Relaxed structures: Zr4FeNi

In Zr4FeNi, one Fe atom in 4 was replaced by Co or Cu. All runs used one cell of 24 atoms, in which the atoms and the lattice relaxed.

Zr4FeNi (I422), relaxed in HISS:
{"group": "I422", "cell": {"a": 6.275, "c": 5.707}, "sites": [["Fe", "2a", 0, 0, 0], ["Ni", "2b", 0, 0, 0.5], ["Zr", "8j", 0.1779, 0.3221, 0.75]]}

Co substituting for Fe in Zr4FeNi (I422), 1 in 4, relaxed in r2SCAN:
{"group": "I422", "cell": {"a": 8.959, "c": 11.048}, "sites": [["Co", "2a", 0, 0, 0], ["Fe", "2b", 0, 0, 0.5], ["Fe", "4d", 0, 0.5, 0.25], ["Ni", "4c", 0, 0.5, 0], ["Ni", "4e", 0, 0, 0.2464], ["Zr", "16k", 0.0759, 0.2497, 0.6255], ["Zr", "16k", 0.0786, 0.2516, 0.1249]]}

Co substituting for Fe in Zr4FeNi (I422), 1 in 4, relaxed in PBEsol:
{"group": "I422", "cell": {"a": 8.918, "c": 10.699}, "sites": [["Co", "2a", 0, 0, 0], ["Fe", "2b", 0, 0, 0.5], ["Fe", "4d", 0, 0.5, 0.25], ["Ni", "4c", 0, 0.5, 0], ["Ni", "4e", 0, 0, 0.247], ["Zr", "16k", 0.0806, 0.2497, 0.6256], ["Zr", "16k", 0.0825, 0.2514, 0.1248]]}

Co substituting for Fe in Zr4FeNi (I422), 1 in 4, relaxed in HSE06:
{"group": "I422", "cell": {"a": 8.888, "c": 11.244}, "sites": [["Co", "2a", 0, 0, 0], ["Fe", "2b", 0, 0, 0.5], ["Fe", "4d", 0, 0.5, 0.25], ["Ni", "4c", 0, 0.5, 0], ["Ni", "4e", 0, 0, 0.2451], ["Zr", "16k", 0.0714, 0.25, 0.626], ["Zr", "16k", 0.0769, 0.2516, 0.1245]]}

Co substituting for Fe in Zr4FeNi (I422), 1 in 4, relaxed in HISS:
{"group": "I422", "cell": {"a": 8.889, "c": 11.318}, "sites": [["Co", "2a", 0, 0, 0], ["Fe", "2b", 0, 0, 0.5], ["Fe", "4d", 0, 0.5, 0.25], ["Ni", "4c", 0, 0.5, 0], ["Ni", "4e", 0, 0, 0.2458], ["Zr", "16k", 0.0712, 0.2499, 0.6256], ["Zr", "16k", 0.0762, 0.2508, 0.1242]]}

Cu substituting for Fe in Zr4FeNi (I422), 1 in 4, relaxed in r2SCAN:
{"group": "I422", "cell": {"a": 9.029, "c": 10.892}, "sites": [["Cu", "2a", 0, 0, 0], ["Fe", "2b", 0, 0, 0.5], ["Fe", "4d", 0, 0.5, 0.25], ["Ni", "4c", 0, 0.5, 0], ["Ni", "4e", 0, 0, 0.2445], ["Zr", "16k", 0.0794, 0.2485, 0.6259], ["Zr", "16k", 0.0823, 0.2577, 0.1262]]}

Cu substituting for Fe in Zr4FeNi (I422), 1 in 4, relaxed in PBEsol:
{"group": "I422", "cell": {"a": 8.981, "c": 10.594}, "sites": [["Cu", "2a", 0, 0, 0], ["Fe", "2b", 0, 0, 0.5], ["Fe", "4d", 0, 0.5, 0.25], ["Ni", "4c", 0, 0.5, 0], ["Ni", "4e", 0, 0, 0.2461], ["Zr", "16k", 0.0825, 0.2487, 0.6257], ["Zr", "16k", 0.0848, 0.2567, 0.126]]}

Cu substituting for Fe in Zr4FeNi (I422), 1 in 4, relaxed in HSE06:
{"group": "I422", "cell": {"a": 8.931, "c": 11.245}, "sites": [["Cu", "2a", 0, 0, 0], ["Fe", "2b", 0, 0, 0.5], ["Fe", "4d", 0, 0.5, 0.25], ["Ni", "4c", 0, 0.5, 0], ["Ni", "4e", 0, 0, 0.2466], ["Zr", "16k", 0.0736, 0.2488, 0.6257], ["Zr", "16k", 0.077, 0.2577, 0.1269]]}

Cu substituting for Fe in Zr4FeNi (I422), 1 in 4, relaxed in HISS:
{"group": "I422", "cell": {"a": 8.928, "c": 11.327}, "sites": [["Cu", "2a", 0, 0, 0], ["Fe", "2b", 0, 0, 0.5], ["Fe", "4d", 0, 0.5, 0.25], ["Ni", "4c", 0, 0.5, 0], ["Ni", "4e", 0, 0, 0.2481], ["Zr", "16k", 0.0732, 0.2494, 0.6255], ["Zr", "16k", 0.076, 0.2568, 0.1269]]}
